Relaxed structures: Li2MgBr4

In Li2MgBr4, every Br atom was replaced by Cl or I. Each began in the structure of Li2MgBr4, and the atoms and the lattice relaxed within its symmetry.

Li2MgBr4 (Cmmm), relaxed in LDA (SIESTA):
{"group": "Cmmm", "cell": {"a": 7.56, "b": 10.719, "c": 3.783}, "sites": [["Br", "4g", 0.2465, 0.5, 0], ["Br", "4j", 0, 0.2528, 0.5], ["Li", "4e", 0.25, 0.25, 0], ["Mg", "2c", 0, 0.5, 0.5]]}

Li2MgCl4 (Cmmm), relaxed in PBEsol (ABINIT):
{"group": "Cmmm", "cell": {"a": 7.241, "b": 10.273, "c": 3.606}, "sites": [["Cl", "4g", 0.2369, 0.5, 0], ["Cl", "4j", 0, 0.2585, 0.5], ["Li", "4e", 0.25, 0.25, 0], ["Mg", "2c", 0, 0.5, 0.5]]}

Li2MgCl4 (Cmmm), relaxed in TM (VASP):
{"group": "Cmmm", "cell": {"a": 7.15, "b": 10.17, "c": 3.584}, "sites": [["Cl", "4g", 0.2407, 0.5, 0], ["Cl", "4j", 0, 0.2567, 0.5], ["Li", "4e", 0.25, 0.25, 0], ["Mg", "2c", 0, 0.5, 0.5]]}

Li2MgCl4 (Cmmm), relaxed in LDA (SIESTA):
{"group": "Cmmm", "cell": {"a": 7.061, "b": 10.075, "c": 3.558}, "sites": [["Cl", "4g", 0.2444, 0.5, 0], ["Cl", "4j", 0, 0.2547, 0.5], ["Li", "4e", 0.25, 0.25, 0], ["Mg", "2c", 0, 0.5, 0.5]]}

Li2MgI4 (Cmmm), relaxed in TM (VASP):
{"group": "Cmmm", "cell": {"a": 8.373, "b": 11.808, "c": 4.151}, "sites": [["I", "4g", 0.2442, 0.5, 0], ["I", "4j", 0, 0.2539, 0.5], ["Li", "4e", 0.25, 0.25, 0], ["Mg", "2c", 0, 0.5, 0.5]]}

Li2MgI4 (Cmmm), relaxed in LDA (SIESTA):
{"group": "Cmmm", "cell": {"a": 8.266, "b": 11.68, "c": 4.119}, "sites": [["I", "4g", 0.2482, 0.5, 0], ["I", "4j", 0, 0.2515, 0.5], ["Li", "4e", 0.25, 0.25, 0], ["Mg", "2c", 0, 0.5, 0.5]]}

Li2MgCl4 (Cmmm), held on the lattice of Li2MgBr4, relaxed in HSE06 (VASP):
{"group": "Cmmm", "cell": {"a": 7.821, "b": 11.042, "c": 3.86}, "sites": [["Cl", "4g", 0.2161, 0.5, 0], ["Cl", "4j", 0, 0.2726, 0.5], ["Li", "4e", 0.25, 0.25, 0], ["Mg", "2c", 0, 0.5, 0.5]]}

Li2MgCl4 (Cmmm), held on the lattice of Li2MgBr4, relaxed in PBEsol (ABINIT):
{"group": "Cmmm", "cell": {"a": 7.711, "b": 10.898, "c": 3.825}, "sites": [["Cl", "4g", 0.22, 0.5, 0], ["Cl", "4j", 0, 0.2701, 0.5], ["Li", "4e", 0.25, 0.25, 0], ["Mg", "2c", 0, 0.5, 0.5]]}

Li2MgCl4 (Cmmm), held on the lattice of Li2MgBr4, relaxed in r2SCAN (VASP):
{"group": "Cmmm", "cell": {"a": 7.758, "b": 10.987, "c": 3.849}, "sites": [["Cl", "4g", 0.2185, 0.5, 0], ["Cl", "4j", 0, 0.2711, 0.5], ["Li", "4e", 0.25, 0.25, 0], ["Mg", "2c", 0, 0.5, 0.5]]}

Li2MgCl4 (Cmmm), held on the lattice of Li2MgBr4, relaxed in TM (VASP):
{"group": "Cmmm", "cell": {"a": 7.653, "b": 10.835, "c": 3.812}, "sites": [["Cl", "4g", 0.2221, 0.5, 0], ["Cl", "4j", 0, 0.2683, 0.5], ["Li", "4e", 0.25, 0.25, 0], ["Mg", "2c", 0, 0.5, 0.5]]}

Li2MgCl4 (Cmmm), held on the lattice of Li2MgBr4, relaxed in LDA (SIESTA):
{"group": "Cmmm", "cell": {"a": 7.56, "b": 10.717, "c": 3.784}, "sites": [["Cl", "4g", 0.2245, 0.5, 0], ["Cl", "4j", 0, 0.2668, 0.5], ["Li", "4e", 0.25, 0.25, 0], ["Mg", "2c", 0, 0.5, 0.5]]}
